Tetragonal Hf4Sb3AsBi4 from first principles

This crystal was built from HfAsP (P4/nmm) by replacing P by Bi, then replacing 75% of the As by Sb in an ordered pattern.

Method
Structure relaxed by r2SCAN in our DFT code. Relaxed separately: PBEsol (our DFT code) and the machine-learned potential PET-OMat-S.

Computing times, on virtual CPUs of a shared AMD EPYC server
Method | k-points | One run
r2SCAN (our DFT code) | 6×6×6 | 2.4 min on 1 CPU
PBEsol (our DFT code) | 6×6×6 | 94 s on 1 CPU
revTPSS (VASP) | 6×6×6 | not given
PET-OMat-S | n/a | under 1 s on 1 CPU
One run is the wall time to compute the 12-atom cell from scratch, at fixed geometry with those k-points, plus any analysis of its bands, orbitals and charges, which differs between methods.

The density of states is a broadened average over interpolated bands, and can be 20% or more from the value at the Fermi level itself.

Properties
Property | r2SCAN | PBEsol | PET-OMat-S
Formation energy (eV/atom) | −0.193 | −0.193 | −0.127
Volume per atom (Å³) | 25.54 | 24.77 | 25.88
Bulk modulus (GPa) | n/a | 88 | 82
Density of states within 0.4 eV of E_F (states/eV per atom) | 0.27 | 0.32 | n/a

It has no band gap in r2SCAN, and the states at the Fermi level are mainly Hf d and Bi p.

Stability
At 0 K, r2SCAN finds no imaginary vibration at the zone centre. Its r2SCAN energy of mixing from HfAsBi and HfSbBi in the P4/nmm structure is +21 meV/atom.

Structure
data_Hf4Sb3AsBi4
_symmetry_space_group_name_H-M 'I4mm'
_symmetry_Int_Tables_number 107
_cell_length_a 5.94
_cell_length_b 5.94
_cell_length_c 17.372
_cell_angle_alpha 90
_cell_angle_beta 90
_cell_angle_gamma 90
loop_
_atom_site_label
_atom_site_fract_x
_atom_site_fract_y
_atom_site_fract_z
Bi1 0.2503 0.2503 0.2508
Sb1 0 0.5 0.0598
As1 0 0 0.4391
Sb2 0 0 0.9418
Hf1 0 0.5 0.3922
Hf2 0 0 0.6004
Hf3 0 0 0.1115